Crystal record: Pt4Se3S (Pm-3m)

This crystal was built from PtS (P42/mmc) by relaxing it anew from the rocksalt structure, then replacing 75% of the S by Se in an ordered pattern.

Structure relaxed by r2SCAN in the program VASP. Also run on that structure: the hybrid HSE06 (VASP). Relaxed separately: PBEsol (VASP) and the machine-learned potential SevenNet-l3i5.

Computing times, on virtual CPUs of a shared Intel Xeon server
Method | k-points | One run
r2SCAN (VASP) | 8×8×8 | 2.3 min on 1 CPU
PBEsol (VASP) | 8×8×8 | 66 s on 1 CPU
HSE06 (VASP) | 6×6×6 | 4.1 min on 16 CPUs
SevenNet-l3i5 | n/a | under 1 s on 1 CPU
One run is the wall time to compute the 8-atom cell from scratch, at fixed geometry with those k-points, plus any analysis of its bands, orbitals and charges, which differs between methods. HSE06 (VASP) takes its exact exchange from every second k-point along each axis.

A machine-learned potential finds that this structure, once disturbed, distorts and gains at least 140 meV per atom. The formation energy's elemental references include the S8 molecule. HSE06 tends to make a metal's bands too wide and its moments too large, so a GGA is often nearer to measurement. The density of states is a broadened average over interpolated bands, and can be 20% or more from the value at the Fermi level itself.

Cubic, Pm-3m (No. 221), with a = 5.198 Å
Pt 3d (0, 0, 1/2), 1b (1/2, 1/2, 1/2)
Se 3c (0, 1/2, 1/2)
S 1a (0, 0, 0)

Property | r2SCAN | HSE06 | PBEsol | SevenNet-l3i5
Formation energy (eV/atom) | −0.046 | n/a | −0.024 | 0.059
Volume per atom (Å³) | 17.55 | n/a | 17.16 | 18.13
Bulk modulus (GPa) | 150 | n/a | 158 | 138
Density of states within 0.4 eV of E_F (states/eV per atom) | 0.47 | 0.37 | 0.50 | n/a
Shear modulus (GPa) | 39 | n/a | 34 | 33
Debye temperature from elasticity (K) | 230 | n/a | 214 | 213

It has no band gap in r2SCAN, and the states at the Fermi level are mainly Pt d and Se p. It has none in HSE06 either. The tight-binding model GFN1-xTB disagrees on the density of states within 0.4 eV of E_F, giving 0.63 states/eV per atom.

At 0 K, PBEsol finds no imaginary vibration at the zone centre, though SevenNet-l3i5 finds it unstable, with imaginary vibration at the zone centre (down to 26i cm⁻¹).